Relaxed structures: TiPt2S2Se4

In a sheet of TiPt2S2Se4, a fraction x of the S atoms was replaced by Te. Every composition used one cell of 9 atoms with 2 of these sites, and the atoms and the in-plane lattice relaxed.

A sheet of TiPt2S2Se4, relaxed in PBE (CP2K):
9
Lattice="3.6244 0 0 -1.8122 9.1714 0 0 0 16.1722" pbc="T T F"
Se 1.812 1.023 6.528
Se 1.812 7.205 6.737
Se 0 4.008 6.854
Pt 0 0.153 8.108
Pt 0 6.156 8.144
Ti 1.812 2.73 8.316
S 0 8.275 9.325
Se 1.812 5.115 9.545
S 0 2.019 9.726

A sheet of TiPt2TeSSe4, relaxed in r2SCAN (VASP):
9
Lattice="3.677 0 0 -1.8385 9.2409 0 0 0 16.2885" pbc="T T F"
Se 1.839 0.994 6.622
Se 1.839 7.244 6.695
Se 0 4.034 6.839
Pt 0 0.086 8.113
Pt 0 6.215 8.07
Ti 1.839 2.88 8.233
S 0 8.276 9.265
Se 1.839 5.236 9.456
Te 0 1.998 10.079

A sheet of TiPt2TeSSe4, relaxed in PBEsol (VASP):
9
Lattice="3.6287 0 0 -1.8143 9.0909 0 0 0 16.2885" pbc="T T F"
Se 1.814 0.989 6.566
Se 1.814 7.156 6.698
Se 0 3.943 6.868
Pt 0 0.148 8.106
Pt 0 6.115 8.067
Ti 1.814 2.756 8.251
S 0 8.179 9.25
Se 1.814 5.113 9.436
Te 0 1.965 10.131

A sheet of TiPt2TeSSe4, relaxed in PBE (CP2K):
9
Lattice="3.7015 0 0 -1.8508 9.2785 0 0 0 16.2885" pbc="T T F"
Se 1.851 1.015 6.584
Se 1.851 7.284 6.675
Se 0 4.03 6.85
Pt 0 0.11 8.107
Pt 0 6.241 8.065
Ti 1.851 2.856 8.247
S 0 8.324 9.259
Se 1.851 5.24 9.458
Te 0 2.014 10.128

A sheet of TiPt2Te2Se4, relaxed in r2SCAN (VASP):
9
Lattice="3.7594 0 0 -1.8797 9.4428 0 0 0 16.3683" pbc="T T F"
Se 1.88 0.977 6.616
Se 0 4.13 6.774
Se 1.88 7.403 6.864
Ti 1.88 2.952 8.087
Pt 0 6.287 8.144
Pt 0 0.14 8.186
Se 1.88 5.256 9.455
Te 0 8.447 9.623
Te 0 2.181 9.984

A sheet of TiPt2Te2Se4, relaxed in PBEsol (VASP):
9
Lattice="3.7228 0 0 -1.8614 9.26 0 0 0 16.3683" pbc="T T F"
Se 1.861 0.956 6.55
Se 0 4.014 6.82
Se 1.861 7.285 6.869
Ti 1.861 2.804 8.124
Pt 0 6.164 8.138
Pt 0 0.213 8.157
Se 1.861 5.123 9.426
Te 0 8.331 9.607
Te 0 2.151 10.041

A sheet of TiPt2Te2Se4, relaxed in PBE (CP2K):
9
Lattice="3.7907 0 0 -1.8954 9.4852 0 0 0 16.3683" pbc="T T F"
Se 1.895 0.989 6.574
Se 0 4.124 6.787
Se 1.895 7.451 6.848
Ti 1.895 2.919 8.111
Pt 0 6.307 8.129
Pt 0 0.181 8.165
Se 1.895 5.258 9.437
Te 0 8.505 9.645
Te 0 2.207 10.037
